Relaxed structures: CsNaOsO4

Biaxial strain was applied to CsNaOsO4 in the (100) plane. Positive strain is tensile. Indices refer to the conventional cell of the ordered crystal (I-4). The atoms and the rest of the lattice relaxed, so that the only stress is the imposed one.

CsNaOsO4 (I-4), relaxed in AM05 (VASP):
{"group": "I-4", "cell": {"a": 6.429, "c": 8.15}, "sites": [["Cs", "2a", 0, 0, 0], ["Na", "2b", 0, 0, 0.5], ["O", "8g", 0.1137, 0.737, 0.6785], ["Os", "2d", 0, 0.5, 0.75]]}

CsNaOsO4 (I-4), -0.5% biaxial strain in the (100) plane, relaxed in r2SCAN (our DFT code):
{"group": "C2", "cell": {"a": 9.004, "b": 8.003, "c": 6.345, "beta": 134.69}, "sites": [["Cs", "2a", 0, 0.0014, 0], ["Na", "2a", 0, 0.4989, 0], ["O", "4c", 0.116, 0.6764, 0.3793], ["O", "4c", 0.2346, 0.8234, 0.851], ["Os", "2b", 0, 0.7499, 0.5]]}

CsNaOsO4 (I-4), -0.5% biaxial strain in the (100) plane, relaxed in PBEsol (our DFT code):
{"group": "C2", "cell": {"a": 8.95, "b": 7.978, "c": 6.309, "beta": 134.69}, "sites": [["Cs", "2a", 0, 0.0013, 0], ["Na", "2a", 0, 0.499, 0], ["O", "4c", 0.1207, 0.6783, 0.3833], ["O", "4c", 0.2353, 0.8216, 0.8563], ["Os", "2b", 0, 0.7499, 0.5]]}

CsNaOsO4 (I-4), -0.5% biaxial strain in the (100) plane, relaxed in AM05 (VASP):
{"group": "C2", "cell": {"a": 9.072, "b": 8.11, "c": 6.398, "beta": 134.71}, "sites": [["Cs", "2a", 0, 0.0011, 0], ["Na", "2a", 0, 0.4992, 0], ["O", "4c", 0.1149, 0.6783, 0.3772], ["O", "4c", 0.2358, 0.8216, 0.8509], ["Os", "2b", 0, 0.75, 0.5]]}

CsNaOsO4 (I-4), -1% biaxial strain in the (100) plane, relaxed in r2SCAN (our DFT code):
{"group": "C2", "cell": {"a": 8.991, "b": 7.963, "c": 6.313, "beta": 134.38}, "sites": [["Cs", "2a", 0, 0.0029, 0], ["Na", "2a", 0, 0.4978, 0], ["O", "4c", 0.1169, 0.6761, 0.3794], ["O", "4c", 0.2332, 0.8236, 0.851], ["Os", "2b", 0, 0.7499, 0.5]]}

CsNaOsO4 (I-4), -1% biaxial strain in the (100) plane, relaxed in PBEsol (our DFT code):
{"group": "C2", "cell": {"a": 8.934, "b": 7.938, "c": 6.277, "beta": 134.38}, "sites": [["Cs", "2a", 0, 0.0027, 0], ["Na", "2a", 0, 0.498, 0], ["O", "4c", 0.1216, 0.678, 0.3835], ["O", "4c", 0.234, 0.8217, 0.8563], ["Os", "2b", 0, 0.7499, 0.5]]}

CsNaOsO4 (I-4), -1% biaxial strain in the (100) plane, relaxed in AM05 (VASP):
{"group": "C2", "cell": {"a": 9.052, "b": 8.069, "c": 6.366, "beta": 134.41}, "sites": [["Cs", "2a", 0, 0.0023, 0], ["Na", "2a", 0, 0.4983, 0], ["O", "4c", 0.1162, 0.678, 0.3778], ["O", "4c", 0.2345, 0.8218, 0.8511], ["Os", "2b", 0, 0.7499, 0.5]]}

CsNaOsO4 (I-4), -1.5% biaxial strain in the (100) plane, relaxed in r2SCAN (our DFT code):
{"group": "C2", "cell": {"a": 8.978, "b": 7.923, "c": 6.282, "beta": 134.08}, "sites": [["Cs", "2a", 0, 0.0044, 0], ["Na", "2a", 0, 0.4966, 0], ["O", "4c", 0.1177, 0.6758, 0.3795], ["O", "4c", 0.2319, 0.8238, 0.851], ["Os", "2b", 0, 0.7498, 0.5]]}

CsNaOsO4 (I-4), -1.5% biaxial strain in the (100) plane, relaxed in PBEsol (our DFT code):
{"group": "C2", "cell": {"a": 8.919, "b": 7.898, "c": 6.246, "beta": 134.07}, "sites": [["Cs", "2a", 0, 0.0042, 0], ["Na", "2a", 0, 0.497, 0], ["O", "4c", 0.1225, 0.6777, 0.3836], ["O", "4c", 0.2326, 0.8218, 0.8563], ["Os", "2b", 0, 0.7498, 0.5]]}

CsNaOsO4 (I-4), -1.5% biaxial strain in the (100) plane, relaxed in AM05 (VASP):
{"group": "C2", "cell": {"a": 9.034, "b": 8.029, "c": 6.334, "beta": 134.11}, "sites": [["Cs", "2a", 0, 0.0035, 0], ["Na", "2a", 0, 0.4974, 0], ["O", "4c", 0.1174, 0.6777, 0.3783], ["O", "4c", 0.2332, 0.8219, 0.8513], ["Os", "2b", 0, 0.7498, 0.5]]}

CsNaOsO4 (I-4), -1.5% biaxial strain in the (100) plane, other dimensions held, relaxed in r2SCAN (our DFT code):
{"group": "C2", "cell": {"a": 8.951, "b": 7.923, "c": 6.282, "beta": 134.57}, "sites": [["Cs", "2a", 0, 0.0026, 0], ["Na", "2a", 0, 0.4979, 0], ["O", "4c", 0.12, 0.6761, 0.3828], ["O", "4c", 0.234, 0.8237, 0.8554], ["Os", "2b", 0, 0.7499, 0.5]]}

CsNaOsO4 (I-4), -1.5% biaxial strain in the (100) plane, other dimensions held, relaxed in PBEsol (our DFT code):
{"group": "C2", "cell": {"a": 8.9, "b": 7.898, "c": 6.246, "beta": 134.57}, "sites": [["Cs", "2a", 0, 0.0026, 0], ["Na", "2a", 0, 0.498, 0], ["O", "4c", 0.1245, 0.6779, 0.3867], ["O", "4c", 0.2346, 0.8218, 0.8606], ["Os", "2b", 0, 0.7499, 0.5]]}

CsNaOsO4 (I-4), -1.5% biaxial strain in the (100) plane, other dimensions held, relaxed in AM05 (VASP):
{"group": "C2", "cell": {"a": 9.026, "b": 8.029, "c": 6.334, "beta": 134.57}, "sites": [["Cs", "2a", 0, 0.0024, 0], ["Na", "2a", 0, 0.4981, 0], ["O", "4c", 0.119, 0.6778, 0.3811], ["O", "4c", 0.2347, 0.8219, 0.8552], ["Os", "2b", 0, 0.7499, 0.5]]}
